Relaxed structures: Bi2SbTe3

Biaxial strain was applied to Bi2SbTe3 in the (0001) plane. Positive strain is tensile. The atoms and the rest of the lattice relaxed, so that the only stress is the imposed one.

Bi2SbTe3 (P3m1), relaxed in PBE+D3(BJ) (VASP):
{"group": "P3m1", "cell": {"a": 4.379, "c": 23.658}, "sites": [["Bi", "1a", 0, 0, 0.468], ["Bi", "1b", "1/3", "2/3", 0.1208], ["Bi", "1c", "2/3", "1/3", 0.2915], ["Bi", "1c", "2/3", "1/3", 0.5406], ["Sb", "1a", 0, 0, 0.7119], ["Sb", "1b", "1/3", "2/3", 0.8723], ["Te", "1a", 0, 0, 0.2068], ["Te", "1a", 0, 0, 0.9423], ["Te", "1b", "1/3", "2/3", 0.3658], ["Te", "1b", "1/3", "2/3", 0.641], ["Te", "1c", "2/3", "1/3", 0.0473], ["Te", "1c", "2/3", "1/3", 0.7916]]}

Bi2SbTe3 (P3m1), -2% biaxial strain in the (0001) plane, relaxed in PBE+D3(BJ) (VASP):
{"group": "P3m1", "cell": {"a": 4.292, "c": 24.192}, "sites": [["Bi", "1a", 0, 0, 0.4679], ["Bi", "1b", "1/3", "2/3", 0.1213], ["Bi", "1c", "2/3", "1/3", 0.2914], ["Bi", "1c", "2/3", "1/3", 0.5406], ["Sb", "1a", 0, 0, 0.712], ["Sb", "1b", "1/3", "2/3", 0.872], ["Te", "1a", 0, 0, 0.2069], ["Te", "1a", 0, 0, 0.9421], ["Te", "1b", "1/3", "2/3", 0.3658], ["Te", "1b", "1/3", "2/3", 0.641], ["Te", "1c", "2/3", "1/3", 0.0476], ["Te", "1c", "2/3", "1/3", 0.7916]]}

Bi2SbTe3 (P3m1), -1% biaxial strain in the (0001) plane, relaxed in PBE+D3(BJ) (VASP):
{"group": "P3m1", "cell": {"a": 4.336, "c": 23.924}, "sites": [["Bi", "1a", 0, 0, 0.468], ["Bi", "1b", "1/3", "2/3", 0.121], ["Bi", "1c", "2/3", "1/3", 0.2914], ["Bi", "1c", "2/3", "1/3", 0.5406], ["Sb", "1a", 0, 0, 0.712], ["Sb", "1b", "1/3", "2/3", 0.8722], ["Te", "1a", 0, 0, 0.2068], ["Te", "1a", 0, 0, 0.9422], ["Te", "1b", "1/3", "2/3", 0.3658], ["Te", "1b", "1/3", "2/3", 0.641], ["Te", "1c", "2/3", "1/3", 0.0474], ["Te", "1c", "2/3", "1/3", 0.7916]]}

Bi2SbTe3 (P3m1), +1% biaxial strain in the (0001) plane, relaxed in PBE+D3(BJ) (VASP):
{"group": "P3m1", "cell": {"a": 4.423, "c": 23.4}, "sites": [["Bi", "1a", 0, 0, 0.4681], ["Bi", "1b", "1/3", "2/3", 0.1206], ["Bi", "1c", "2/3", "1/3", 0.2915], ["Bi", "1c", "2/3", "1/3", 0.5406], ["Sb", "1a", 0, 0, 0.7119], ["Sb", "1b", "1/3", "2/3", 0.8725], ["Te", "1a", 0, 0, 0.2067], ["Te", "1a", 0, 0, 0.9423], ["Te", "1b", "1/3", "2/3", 0.3657], ["Te", "1b", "1/3", "2/3", 0.6411], ["Te", "1c", "2/3", "1/3", 0.0473], ["Te", "1c", "2/3", "1/3", 0.7916]]}

Bi2SbTe3 (P3m1), +2% biaxial strain in the (0001) plane, relaxed in PBE+D3(BJ) (VASP):
{"group": "P3m1", "cell": {"a": 4.467, "c": 23.141}, "sites": [["Bi", "1a", 0, 0, 0.4682], ["Bi", "1b", "1/3", "2/3", 0.1204], ["Bi", "1c", "2/3", "1/3", 0.2915], ["Bi", "1c", "2/3", "1/3", 0.5406], ["Sb", "1a", 0, 0, 0.7119], ["Sb", "1b", "1/3", "2/3", 0.8727], ["Te", "1a", 0, 0, 0.2067], ["Te", "1a", 0, 0, 0.9423], ["Te", "1b", "1/3", "2/3", 0.3655], ["Te", "1b", "1/3", "2/3", 0.6413], ["Te", "1c", "2/3", "1/3", 0.0472], ["Te", "1c", "2/3", "1/3", 0.7917]]}

Bi2SbTe3 (P3m1), +2% biaxial strain in the (0001) plane, other dimensions held, relaxed in PBE+D3(BJ) (VASP):
{"group": "P3m1", "cell": {"a": 4.467, "c": 23.654}, "sites": [["Bi", "1a", 0, 0, 0.4687], ["Bi", "1b", "1/3", "2/3", 0.1214], ["Bi", "1c", "2/3", "1/3", 0.2911], ["Bi", "1c", "2/3", "1/3", 0.5398], ["Sb", "1a", 0, 0, 0.7122], ["Sb", "1b", "1/3", "2/3", 0.8719], ["Te", "1a", 0, 0, 0.2069], ["Te", "1a", 0, 0, 0.9406], ["Te", "1b", "1/3", "2/3", 0.3641], ["Te", "1b", "1/3", "2/3", 0.6425], ["Te", "1c", "2/3", "1/3", 0.0492], ["Te", "1c", "2/3", "1/3", 0.7915]]}
